Relaxed structures: K2TaNbO6

One point defect at a time was put into K2TaNbO6: O vacancy (site 2 of 4); O vacancy (site 4 of 4); K vacancy (site 1 of 2). The perfect cell has 30 atoms. Its lattice was held, and the atoms relaxed.

A neutral O vacancy (site 2 of 4) in K2TaNbO6 (Cm), 30-atom cell, relaxed in r2SCAN:
29
Lattice="0.0068 0 5.6745 -7.9956 0 -0.0022 -0.0034 -8.4977 -2.8372" pbc="T T T"
O -5.833 -7.11 -1.274
O -2.003 -7.111 -1.273
O -5.947 -4.249 -1.301
O -1.886 -4.249 -1.299
K -7.887 -5.626 0.118
K -3.932 -5.617 0.119
O -3.901 -2.866 0.119
Nb -5.895 -2.843 0.118
Ta -1.921 -2.841 0.119
O -7.932 -2.745 0.117
K -7.88 0 0.117
K -3.93 0 0.119
O -5.829 -7.11 1.51
O -1.998 -7.11 1.512
O -5.944 -4.249 1.536
O -1.883 -4.249 1.538
O -5.83 -1.388 1.563
O -1.999 -1.387 1.564
O -7.929 -5.752 2.955
Nb -5.891 -5.655 2.955
Ta -1.917 -5.657 2.957
O -3.898 -5.632 2.956
K -7.883 -2.872 2.955
K -3.928 -2.88 2.956
O -7.926 0 2.954
Nb -5.979 0 2.955
Ta -1.821 0 2.957
O -5.825 -1.388 4.347
O -1.995 -1.387 4.349

A neutral O vacancy (site 2 of 4) in K2TaNbO6 (Cm), 30-atom cell, relaxed in PBEsol:
29
Lattice="0.0051 0 5.6568 -7.9731 0 0.0001 -0.0026 -8.475 -2.8284" pbc="T T T"
O -5.812 -7.09 -1.269
O -2 -7.091 -1.27
O -5.933 -4.237 -1.295
O -1.877 -4.238 -1.295
K -7.865 -5.608 0.119
K -3.921 -5.601 0.119
O -3.895 -2.86 0.119
Nb -5.88 -2.834 0.119
Ta -1.916 -2.832 0.119
O -7.903 -2.732 0.119
K -7.859 0 0.119
K -3.92 0 0.119
O -5.809 -7.091 1.507
O -1.996 -7.09 1.509
O -5.93 -4.238 1.533
O -1.875 -4.237 1.534
O -5.81 -1.385 1.56
O -1.997 -1.384 1.559
O -7.9 -5.743 2.948
Nb -5.877 -5.641 2.948
O -3.892 -5.615 2.948
Ta -1.913 -5.643 2.948
K -7.863 -2.867 2.948
K -3.919 -2.874 2.948
O -7.9 0 2.948
Nb -5.962 0 2.948
Ta -1.822 0 2.948
O -5.806 -1.384 4.335
O -1.994 -1.385 4.337

A neutral O vacancy (site 4 of 4) in K2TaNbO6 (Cm), 30-atom cell, relaxed in r2SCAN:
29
Lattice="0.0068 0 5.6745 -7.9956 0 -0.0022 -0.0034 -8.4977 -2.8372" pbc="T T T"
O -5.995 -7.11 -1.274
O -1.83 -7.11 -1.273
O -5.88 -4.249 -1.3
O -1.945 -4.249 -1.3
K -7.892 -5.617 0.117
K -3.937 -5.626 0.119
O -7.923 -2.866 0.117
Nb -5.929 -2.843 0.118
Ta -1.908 -2.841 0.119
O -3.892 -2.745 0.119
K -7.894 0 0.118
K -3.944 0 0.119
O -5.991 -7.11 1.51
O -1.826 -7.111 1.511
O -5.876 -4.249 1.537
O -1.942 -4.249 1.537
O -5.992 -1.388 1.564
O -1.827 -1.387 1.564
O -3.888 -5.752 2.956
Nb -5.926 -5.655 2.955
Ta -1.904 -5.657 2.956
O -7.92 -5.632 2.955
K -7.889 -2.88 2.955
K -3.934 -2.872 2.956
Nb -5.838 0 2.956
O -3.891 0 2.956
Ta -2.001 0 2.956
O -5.988 -1.388 4.347
O -1.822 -1.387 4.348

A neutral O vacancy (site 4 of 4) in K2TaNbO6 (Cm), 30-atom cell, relaxed in PBEsol:
29
Lattice="0.0051 0 5.6568 -7.9731 0 0.0001 -0.0026 -8.475 -2.8284" pbc="T T T"
O -5.982 -7.091 -1.268
O -1.821 -7.09 -1.27
O -5.86 -4.238 -1.295
O -1.943 -4.237 -1.295
K -7.87 -5.601 0.119
K -3.926 -5.608 0.119
O -7.896 -2.86 0.119
Nb -5.911 -2.834 0.119
Ta -1.902 -2.832 0.119
O -3.888 -2.732 0.119
K -7.871 0 0.119
K -3.932 0 0.119
O -5.979 -7.09 1.507
O -1.818 -7.091 1.508
O -5.858 -4.237 1.534
O -1.94 -4.238 1.533
O -5.979 -1.384 1.56
O -1.819 -1.385 1.558
O -3.885 -5.743 2.948
O -7.894 -5.615 2.948
Nb -5.908 -5.641 2.948
Ta -1.899 -5.643 2.948
K -7.867 -2.874 2.948
K -3.923 -2.867 2.948
Nb -5.824 0 2.948
O -3.885 0 2.948
Ta -1.99 0 2.948
O -5.976 -1.385 4.336
O -1.816 -1.384 4.337

A neutral K vacancy (site 1 of 2) in K2TaNbO6 (Cm), 30-atom cell, spin-polarized, relaxed in r2SCAN:
29
Lattice="0.0068 0 5.6745 -7.9956 0 -0.0022 -0.0034 -8.4977 -2.8372" pbc="T T T"
O -1.913 -7.07 -1.263
O -1.933 -4.24 -1.269
O -5.953 -7.071 -1.241
O -5.925 -4.233 -1.238
Nb -5.86 -2.797 0.005
K -3.902 -5.675 0.091
K -7.892 -5.647 0.096
Ta -1.896 -2.8 0.083
K -7.887 0 0.09
O -3.926 -2.859 0.157
O -7.939 -2.832 0.153
O -1.911 -7.066 1.548
O -5.945 -7.067 1.564
O -5.922 -4.265 1.599
O -1.93 -4.257 1.568
O -5.95 -1.427 1.596
O -1.91 -1.428 1.574
Nb -5.856 -5.7 2.843
Nb -5.809 0 2.83
Ta -1.893 -5.698 2.92
K -7.889 -2.85 2.933
K -3.899 -2.823 2.929
Ta -1.872 0 2.917
O -7.935 -5.666 2.99
O -3.923 -5.638 2.994
O -7.944 0 2.981
O -3.922 0 2.982
O -5.942 -1.431 4.401
O -1.908 -1.431 4.385

A neutral K vacancy (site 1 of 2) in K2TaNbO6 (Cm), 30-atom cell, spin-polarized, relaxed in PBEsol:
29
Lattice="0.0051 0 5.6568 -7.9731 0 0.0001 -0.0026 -8.475 -2.8284" pbc="T T T"
O -1.903 -7.05 -1.262
O -1.923 -4.232 -1.27
O -5.932 -7.049 -1.243
O -5.906 -4.228 -1.243
Nb -5.858 -2.794 0.016
K -3.895 -5.661 0.095
K -7.873 -5.634 0.1
Ta -1.902 -2.796 0.094
K -7.868 0 0.095
O -3.912 -2.853 0.155
O -7.904 -2.827 0.153
O -1.9 -7.049 1.54
O -5.926 -7.051 1.555
O -5.904 -4.247 1.586
O -1.92 -4.243 1.558
O -5.929 -1.426 1.586
O -1.9 -1.425 1.566
Nb -5.855 -5.681 2.845
Nb -5.811 0 2.834
Ta -1.899 -5.679 2.923
K -7.871 -2.841 2.928
K -3.893 -2.814 2.923
Ta -1.88 0 2.922
O -7.901 -5.648 2.982
O -3.909 -5.622 2.983
O -7.907 0 2.974
O -3.908 0 2.975
O -5.924 -1.424 4.383
O -1.898 -1.426 4.368
